Relaxed structures: HfSnPtSe6

One point defect at a time was put into HfSnPtSe6: Sn-on-Se antisite (site 5 of 6); Sn vacancy; Hf vacancy. The perfect cell has 36 atoms. Its lattice was held, and the atoms relaxed.

A neutral Sn-on-Se antisite (site 5 of 6) in HfSnPtSe6 (P3m1), 36-atom cell, spin-polarized, relaxed in r2SCAN+D3(BJ) (VASP):
{"group": "P3m1", "cell": {"a": 7.515, "c": 17.866}, "sites": [["Hf", "1c", "2/3", "1/3", 0.3437], ["Hf", "3d", 0.1667, 0.3334, 0.3431], ["Pt", "1c", "2/3", "1/3", 0.667], ["Pt", "3d", 0.1667, 0.3335, 0.6673], ["Se", "1a", 0, 0, 0.2565], ["Se", "1a", 0, 0, 0.5949], ["Se", "1b", "1/3", "2/3", 0.0805], ["Se", "1b", "1/3", "2/3", 0.43], ["Se", "1b", "1/3", "2/3", 0.7395], ["Se", "3d", 0.0017, 0.5009, 0.5955], ["Se", "3d", 0.3311, 0.1655, 0.7394], ["Se", "3d", 0.3328, 0.1664, 0.4303], ["Se", "3d", 0.3432, 0.1716, 0.0834], ["Se", "3d", 0.5003, 0.0005, 0.2569], ["Se", "3d", 0.5015, 0.0029, 0.8994], ["Sn", "1a", 0, 0, 0.8677], ["Sn", "1c", "2/3", "1/3", 0.9891], ["Sn", "3d", 0.1654, 0.3308, 0.9951]]}

A neutral Sn-on-Se antisite (site 5 of 6) in HfSnPtSe6 (P3m1), 36-atom cell, spin-polarized, relaxed in PBE+D3(BJ) (VASP):
{"group": "P3m1", "cell": {"a": 7.531, "c": 17.106}, "sites": [["Hf", "1a", 0, 0, 0.3454], ["Hf", "3d", 0.0003, 0.5002, 0.3446], ["Pt", "1a", 0, 0, 0.6666], ["Pt", "3d", 0.5001, 0.0002, 0.6655], ["Se", "1b", "1/3", "2/3", 0.253], ["Se", "1b", "1/3", "2/3", 0.59], ["Se", "1c", "2/3", "1/3", 0.0859], ["Se", "1c", "2/3", "1/3", 0.4365], ["Se", "1c", "2/3", "1/3", 0.7415], ["Se", "3d", 0.1599, 0.3198, 0.0877], ["Se", "3d", 0.1672, 0.3344, 0.4369], ["Se", "3d", 0.169, 0.3379, 0.7415], ["Se", "3d", 0.3321, 0.166, 0.2543], ["Se", "3d", 0.3338, 0.1669, 0.5912], ["Se", "3d", 0.3354, 0.1677, 0.8926], ["Sn", "1a", 0, 0, 0.9854], ["Sn", "1b", "1/3", "2/3", 0.8664], ["Sn", "3d", 0.0025, 0.5013, 0.9954]]}

A neutral Sn vacancy in HfSnPtSe6 (P3m1), 36-atom cell, spin-polarized, relaxed in r2SCAN+D3(BJ) (VASP):
{"group": "P3m1", "cell": {"a": 7.515, "c": 17.866}, "sites": [["Hf", "1a", 0, 0, 0.3424], ["Hf", "3d", 0.0003, 0.5001, 0.3424], ["Pt", "1a", 0, 0, 0.6777], ["Pt", "3d", 0.0001, 0.5001, 0.6788], ["Se", "1b", "1/3", "2/3", 0.256], ["Se", "1b", "1/3", "2/3", 0.6059], ["Se", "1b", "1/3", "2/3", 0.8878], ["Se", "1c", "2/3", "1/3", 0.0678], ["Se", "1c", "2/3", "1/3", 0.4297], ["Se", "1c", "2/3", "1/3", 0.7525], ["Se", "3d", 0.1661, 0.3322, 0.7491], ["Se", "3d", 0.1666, 0.3333, 0.4299], ["Se", "3d", 0.1686, 0.3373, 0.0668], ["Se", "3d", 0.329, 0.1645, 0.8896], ["Se", "3d", 0.3332, 0.1666, 0.2558], ["Se", "3d", 0.3351, 0.1676, 0.6063], ["Sn", "3d", 0.0006, 0.5003, 0.9787]]}

A neutral Sn vacancy in HfSnPtSe6 (P3m1), 36-atom cell, spin-polarized, relaxed in PBE+D3(BJ) (VASP):
{"group": "P3m1", "cell": {"a": 7.531, "c": 17.106}, "sites": [["Hf", "1a", 0, 0, 0.3441], ["Hf", "3d", 0.0006, 0.5003, 0.3435], ["Pt", "1a", 0, 0, 0.6751], ["Pt", "3d", 0.5001, 0.0001, 0.6768], ["Se", "1b", "1/3", "2/3", 0.2524], ["Se", "1b", "1/3", "2/3", 0.6008], ["Se", "1b", "1/3", "2/3", 0.8838], ["Se", "1c", "2/3", "1/3", 0.0747], ["Se", "1c", "2/3", "1/3", 0.4356], ["Se", "1c", "2/3", "1/3", 0.7556], ["Se", "3d", 0.1627, 0.3254, 0.0703], ["Se", "3d", 0.166, 0.3321, 0.7505], ["Se", "3d", 0.1668, 0.3336, 0.4361], ["Se", "3d", 0.3262, 0.1631, 0.8852], ["Se", "3d", 0.3327, 0.1664, 0.2526], ["Se", "3d", 0.3358, 0.1679, 0.6014], ["Sn", "3d", 0.0001, 0.5001, 0.9802]]}

A neutral Hf vacancy in HfSnPtSe6 (P3m1), 36-atom cell, spin-polarized, relaxed in r2SCAN+D3(BJ) (VASP):
{"group": "P3m1", "cell": {"a": 7.515, "c": 17.866}, "sites": [["Hf", "3d", 0.3328, 0.1664, 0.3495], ["Pt", "1b", "1/3", "2/3", 0.6562], ["Pt", "3d", 0.3333, 0.1667, 0.6551], ["Se", "1a", 0, 0, 0.0846], ["Se", "1a", 0, 0, 0.4387], ["Se", "1a", 0, 0, 0.7273], ["Se", "1c", "2/3", "1/3", 0.263], ["Se", "1c", "2/3", "1/3", 0.5818], ["Se", "1c", "2/3", "1/3", 0.9048], ["Se", "3d", 0, 0.5, 0.0842], ["Se", "3d", 0.1633, 0.3267, 0.2668], ["Se", "3d", 0.1666, 0.3333, 0.9047], ["Se", "3d", 0.1672, 0.3345, 0.5845], ["Se", "3d", 0.5006, 0.0012, 0.7276], ["Se", "3d", 0.5007, 0.0014, 0.4345], ["Sn", "1b", "1/3", "2/3", 0.9949], ["Sn", "3d", "1/3", "1/6", 0.9949]]}

A neutral Hf vacancy in HfSnPtSe6 (P3m1), 36-atom cell, spin-polarized, relaxed in PBE+D3(BJ) (VASP):
{"group": "P3m1", "cell": {"a": 7.531, "c": 17.106}, "sites": [["Hf", "3d", 0.5012, 0.0025, 0.3471], ["Pt", "1a", 0, 0, 0.6599], ["Pt", "3d", 0.5001, 0.0002, 0.6589], ["Se", "1b", "1/3", "2/3", 0.2571], ["Se", "1b", "1/3", "2/3", 0.5806], ["Se", "1b", "1/3", "2/3", 0.8962], ["Se", "1c", "2/3", "1/3", 0.0877], ["Se", "1c", "2/3", "1/3", 0.442], ["Se", "1c", "2/3", "1/3", 0.7342], ["Se", "3d", 0.1663, 0.3325, 0.0859], ["Se", "3d", 0.1674, 0.3348, 0.7343], ["Se", "3d", 0.1726, 0.3451, 0.4408], ["Se", "3d", 0.3316, 0.1658, 0.2631], ["Se", "3d", 0.3325, 0.1662, 0.585], ["Se", "3d", 0.3341, 0.1671, 0.8957], ["Sn", "1a", 0, 0, 0.991], ["Sn", "3d", 0.5002, 0.0004, 0.9919]]}
